Crystal record: Pd8Li (I4/mmm)

Pd8Li was modelled from Pd8Cu (I4/mmm) by replacing Cu by Li.

Method
Structure relaxed by r2SCAN in our DFT code. Also run on that structure: PBEsol+SOC (VASP). Relaxed separately: the hybrid HSE06 (our DFT code) and PBEsol (our DFT code).

Computing times, on virtual CPUs of a shared AMD EPYC server
Method | k-points | One run
r2SCAN (our DFT code) | 9×9×9 | 2 min on 1 CPU
PBEsol (our DFT code) | 9×9×9 | 56 s on 1 CPU
PBEsol+SOC (VASP) | 9×9×9 | not given
r2SCAN+rVV10 (our DFT code) | 9×9×9 | 57 s on 2 CPUs
HSE03 (our DFT code) | 9×9×9 | 75 s on 16 CPUs
HSE06 (our DFT code) | 9×9×9 | 2.1 min on 16 CPUs
One run is the wall time to compute the 9-atom cell from scratch, at fixed geometry with those k-points, plus any analysis of its bands, orbitals and charges, which differs between methods.

HSE06 tends to make a metal's bands too wide and its moments too large, so a GGA is often nearer to measurement. The density of states is a broadened average over interpolated bands, and can be 20% or more from the value at the Fermi level itself.

Structure
{"space_group": "I4/mmm (No. 139)", "abc_angstrom": [8.238, 8.238, 3.873], "angles": [90, 90, 90], "sites": [["Li", "2a", 0, 0, 0], ["Pd", "8h", 0.3363, 0.3363, 0], ["Pd", "8i", 0, 0.3298, 0]]}

Properties
Property | r2SCAN | HSE06 | PBEsol | PBEsol+SOC
Formation energy (eV/atom) | −0.121 | −0.164 | −0.106 | n/a
Volume per atom (Å³) | 14.60 | 14.61 | 14.25 | n/a
Bulk modulus (GPa) | 162 | n/a | 177 | n/a
Density of states at E_F (states/eV per atom) | 1.22 | 0.87 | 1.29 | 1.35
Shear modulus (GPa) | 54 | n/a | 63 | n/a
Debye temperature from elasticity (K) | 306 | n/a | 329 | n/a
Highest phonon at Γ (cm⁻¹) | n/a | n/a | 374 | n/a

It has no band gap in r2SCAN, and the states at the Fermi level are mainly Pd d. It has none in HSE03 or HSE06 either. The tight-binding model GFN1-xTB disagrees on the shear modulus, giving 25 GPa.

Stability
At 0 K, PBEsol finds no imaginary vibration at the zone centre.